Tetragonal HfTaNbSi3 from first principles

This crystal was built from HfTaNbC3 (I4mm; itself made from TaC by substitution) by replacing C by Si.

We optimised the atoms and lattice with plane-wave PBEsol in VASP, keeping the symmetry. For comparison we relaxed it with the machine-learned potential SevenNet-l3i5.

Computing times, on virtual CPUs of a shared server
Method | k-points | One run
PBEsol (VASP) | 9×9×9 | 2.2 min on 1 CPU
SCAN (VASP) | 9×9×9 | 4.7 min on 2 CPUs
SevenNet-l3i5 | n/a | under 1 s on 1 CPU
One run is the wall time to compute the 6-atom cell from scratch, at fixed geometry with those k-points, plus any analysis of its bands, orbitals and charges, which differs between methods.

A machine-learned potential finds that this structure, once disturbed, distorts and gains at least 8 meV per atom. The plasma energy is the unscreened one, from the bands' slopes on the Fermi surface, which was sampled on a fine grid of its own, and not on the k-mesh. It is not the plasmon's energy, which is shifted by transitions between bands. Among metals that have been measured, Drude fits to optical data mostly come within 10% of such values for simple and noble metals. They are up to about 40% lower for transition metals and their compounds, and lower still for strongly correlated ones. The mean over directions is a root mean square. Spin-orbit coupling can matter with Hf and Ta: in tests on metals with 5d elements, it lowered the plasma energy by 5% typically and 17% at most. The product ρλ of resistivity and mean free path follows from the Fermi surface alone, which was sampled on a fine grid of its own, and not on the k-mesh. It assumes one mean free path λ for all electrons, and gives neither ρ nor λ by itself. The smaller it is, the less resistivity a thin film's or wire's surfaces add. As a guide to real films it is rough: among metals that have been measured, fits to resistivity against thickness match it for some, and are larger for most, at times tenfold. The mean over directions is a harmonic one. Spin-orbit coupling can matter with Hf and Ta: in tests on W and Pt, it raised ρλ by 10 to 25%.

Property | Method and value
Formation energy (eV/atom) | PBEsol gives −0.300, SevenNet-l3i5 gives −0.371
Volume per atom (Å³) | PBEsol gives 17.20, SevenNet-l3i5 gives 17.84
Drude plasma energy (mean over directions), in eV | PBEsol gives 4.90
Resistivity times mean free path, ρλ (mean over directions), in 10⁻¹⁶ Ω m² | PBEsol gives 10.51

It has no band gap in PBEsol, and the states at the Fermi level are mainly Nb d and Ta d.

At 0 K, SevenNet-l3i5 finds almost no stiffness against one strain.

The crystal is tetragonal (I4mm). Its primitive cell in POSCAR format:
HfTaNbSi3
1.0
0 -3.6512 0
-3.6512 0 0
1.8256 -1.8256 -7.7416
Si Nb Hf Ta
3 1 1 1
Direct
0.8335 0.1665 0.333
0.1639 0.8361 0.6723
0.5027 0.4973 0.9945
0.6686 0.3314 0.6629
0.3333 0.6667 0.3334
0.998 0.002 0.0039